Relaxed structures from a DFT study of Ca on Ti's site in TiO2 (P42/mnm)

They can include metastable forms and reference structures, such as a clean host or a free molecule. Learned potentials proposed many of the starting structures, and made any amorphous part.

A periodic cell (CaO52Ti25, charge -2), relaxed in DD-RSH-CAM:
78
Lattice="9.1927 0 -2.9531 0 4.5963 -8.8593 4.5963 9.1927 0" pbc="T T T"
Ti 6.919 6.845 -10.326
O 10.074 8.291 -10.311
O 8.285 10.056 -10.332
Ti 11.469 11.436 -10.35
O 10.061 12.89 -10.314
O 8.217 5.563 -10.059
O 1.561 6.136 -8.855
O 3.25 7.855 -8.852
Ti 4.629 9.187 -8.873
Ti 9.151 9.198 -8.852
O 5.981 10.663 -8.856
O 7.738 12.424 -8.855
O 12.345 12.367 -8.86
Ti 4.604 4.632 -8.85
Ti 9.188 4.587 -8.817
O 5.946 6.032 -8.824
O 10.617 6.023 -8.847
O 7.755 7.819 -8.822
O 10.555 10.58 -8.843
O 5.469 3.714 -7.402
O 3.706 5.492 -7.358
Ti 2.315 6.943 -7.382
Ti 6.929 6.886 -7.367
Ti 11.467 6.898 -7.392
O 5.497 8.333 -7.388
O 10.073 8.296 -7.373
O 3.705 10.099 -7.379
O 8.289 10.078 -7.374
O 12.891 10.101 -7.44
Ti 6.875 11.541 -7.364
Ti 11.481 11.493 -7.41
O 8.285 5.505 -7.323
O 0.963 3.631 -7.108
O 3.242 3.172 -5.874
O 7.741 3.219 -5.942
Ti 4.582 4.579 -5.896
Ti 9.188 4.567 -5.887
O 6.004 6.003 -5.903
O 10.578 5.981 -5.924
O 3.208 7.808 -5.882
O 7.783 7.784 -5.902
Ti 4.613 9.199 -5.919
Ti 9.196 9.22 -5.91
O 6.044 10.571 -5.862
O 10.541 10.62 -5.935
O 12.819 10.159 -4.704
Ti 6.914 2.261 -4.45
O 5.499 8.286 -4.485
Ti 2.304 2.275 -4.408
O 0.89 3.687 -4.364
O 5.495 3.711 -4.432
O 10.076 3.692 -4.429
O 3.713 5.489 -4.433
O 8.286 5.46 -4.414
Ti 6.874 6.885 -4.442
Ti 11.48 6.854 -4.44
O 10.079 8.297 -4.447
O 8.315 10.077 -4.408
Ca 9.186 0.009 -2.95
O 7.805 3.126 -2.952
O 3.23 3.21 -2.96
Ti 4.614 4.59 -2.969
O 10.538 5.931 -2.951
O 6.029 5.973 -2.982
O 12.226 7.654 -2.954
O 3.168 7.767 -2.956
O 7.839 7.757 -2.981
Ti 9.193 9.139 -2.951
Ti 4.573 9.187 -2.997
O 1.444 1.422 -2.946
O 6.048 1.364 -2.949
Ti 9.162 4.6 -2.94
O 5.563 8.23 -1.741
O 3.722 0.901 -1.495
Ti 2.335 2.322 -1.472
O 5.5 3.731 -1.472
O 3.713 5.498 -1.494
Ti 6.846 6.945 -1.491

A periodic cell (CaO52Ti25, charge -1, net moment 1 μB), relaxed in DD-RSH-CAM:
78
Lattice="9.1927 0 -2.9531 0 4.5963 -8.8593 4.5963 9.1927 0" pbc="T T T"
Ti 6.929 6.854 -10.314
O 10.086 8.277 -10.31
O 8.302 10.036 -10.329
Ti 11.471 11.436 -10.348
O 10.062 12.891 -10.311
O 8.221 5.566 -10.046
Ti 4.6 4.649 -8.863
O 1.561 6.116 -8.862
O 3.246 7.848 -8.856
Ti 4.611 9.205 -8.895
O 5.988 10.66 -8.87
O 7.746 12.413 -8.872
O 12.339 12.374 -8.856
Ti 9.185 4.575 -8.816
O 5.944 6.036 -8.818
O 10.627 6.019 -8.831
O 7.76 7.818 -8.816
Ti 9.213 9.149 -8.8
O 10.557 10.583 -8.844
O 12.876 10.114 -7.46
O 5.458 3.717 -7.397
O 3.701 5.489 -7.358
Ti 2.317 6.932 -7.379
Ti 6.927 6.892 -7.359
O 5.5 8.329 -7.4
O 10.089 8.297 -7.36
O 3.706 10.099 -7.388
O 8.299 10.067 -7.379
Ti 6.858 11.553 -7.359
Ti 11.428 11.551 -7.405
O 8.289 5.507 -7.323
O 0.956 3.641 -7.133
Ti 4.627 9.172 -5.972
O 3.23 3.169 -5.866
O 7.724 3.238 -5.942
Ti 4.572 4.599 -5.893
Ti 9.159 4.595 -5.89
O 5.996 6.007 -5.895
O 10.587 5.992 -5.924
O 3.21 7.803 -5.887
O 7.775 7.787 -5.891
Ti 9.168 9.247 -5.893
O 6.043 10.571 -5.875
O 10.528 10.635 -5.927
O 12.805 10.184 -4.702
O 5.485 8.302 -4.493
Ti 2.283 2.29 -4.407
Ti 6.891 2.283 -4.446
O 0.882 3.677 -4.36
O 5.487 3.724 -4.426
O 10.08 3.687 -4.433
O 3.713 5.499 -4.425
O 8.292 5.454 -4.402
Ti 2.294 6.869 -4.431
Ti 6.842 6.919 -4.428
Ti 11.466 6.867 -4.426
O 10.076 8.297 -4.442
O 8.309 10.074 -4.398
Ti 4.475 9.29 -3.084
O 3.218 3.202 -2.967
Ti 9.21 4.547 -2.981
Ti 4.606 4.574 -2.957
O 6.02 5.993 -2.954
O 12.238 7.655 -2.953
O 7.824 7.761 -2.957
Ti 9.218 9.149 -2.954
Ca 9.142 0.047 -2.948
O 1.431 1.378 -2.928
O 6.044 1.371 -2.944
O 7.807 3.126 -2.943
O 10.543 5.93 -2.947
O 3.21 7.781 -2.929
O 5.574 8.22 -1.747
O 3.728 0.905 -1.494
Ti 2.345 2.309 -1.458
O 5.498 3.735 -1.476
O 3.701 5.493 -1.493
Ti 7.031 6.773 -1.473

A periodic cell (CaO52Ti25), relaxed in r2SCAN:
78
Lattice="9.1927 0 -2.9531 0 4.5963 -8.8593 4.5963 9.1927 0" pbc="T T T"
Ti 6.887 6.935 -10.288
O 10.071 8.181 -10.318
O 8.286 10.05 -10.33
Ti 11.467 11.424 -10.303
O 10.104 12.865 -10.308
O 8.211 5.668 -9.92
Ti 4.616 4.676 -8.883
O 3.09 7.655 -8.858
Ti 4.632 9.24 -8.87
O 5.934 10.647 -8.892
O 7.823 12.39 -8.868
O 12.374 12.363 -8.876
Ti 9.243 4.627 -8.799
O 5.931 6.042 -8.795
O 10.652 6.008 -8.816
O 7.717 7.876 -8.796
Ti 9.175 9.155 -8.793
O 10.551 10.555 -8.838
O 12.882 10.121 -7.45
O 5.491 3.744 -7.412
O 3.649 5.495 -7.374
O 5.468 8.289 -7.397
O 10.094 8.276 -7.357
O 3.657 10.026 -7.381
O 8.277 10.075 -7.388
Ti 11.449 11.54 -7.415
Ti 6.835 11.638 -7.403
O 8.285 5.522 -7.29
Ti 6.91 6.882 -7.335
Ti 11.451 6.87 -7.252
O 0.931 3.714 -7.229
Ti 2.453 7.023 -7.17
O 7.719 3.259 -5.954
O 3.246 3.195 -5.937
Ti 4.581 4.593 -5.909
Ti 9.115 4.556 -5.867
O 5.976 6.003 -5.88
O 10.567 5.957 -5.89
O 7.776 7.803 -5.87
Ti 4.708 9.256 -5.937
Ti 9.15 9.273 -5.903
O 6.025 10.599 -5.935
O 10.499 10.656 -5.945
O 3.242 7.827 -5.81
O 12.779 10.244 -4.8
Ti 6.831 2.308 -4.452
O 5.518 8.302 -4.471
O 10.128 8.277 -4.471
Ti 2.296 2.331 -4.431
O 10.067 3.587 -4.412
O 0.907 3.697 -4.37
O 5.491 3.733 -4.404
O 8.254 5.436 -4.383
O 3.687 5.489 -4.419
Ti 11.424 6.838 -4.353
Ti 6.881 6.917 -4.42
O 8.334 10.092 -4.406
O 1.418 1.414 -3.093
Ti 4.523 9.255 -3.054
O 6.163 1.281 -2.959
O 3.221 3.183 -2.984
Ti 9.223 4.489 -2.956
Ti 4.606 4.667 -2.952
O 7.863 7.753 -2.965
Ti 9.274 9.145 -2.969
Ca 8.803 0.201 -2.908
O 7.805 3.121 -2.936
O 10.506 5.911 -2.933
O 5.926 6.099 -2.877
O 12.311 7.58 -2.934
O 3.261 7.741 -2.895
O 3.884 0.972 -1.581
Ti 2.383 2.275 -1.564
O 5.472 3.704 -1.474
O 3.63 5.41 -1.463
Ti 7.054 6.847 -1.47
O 5.775 8.684 -1.467
O 1.596 0.678 -0.729
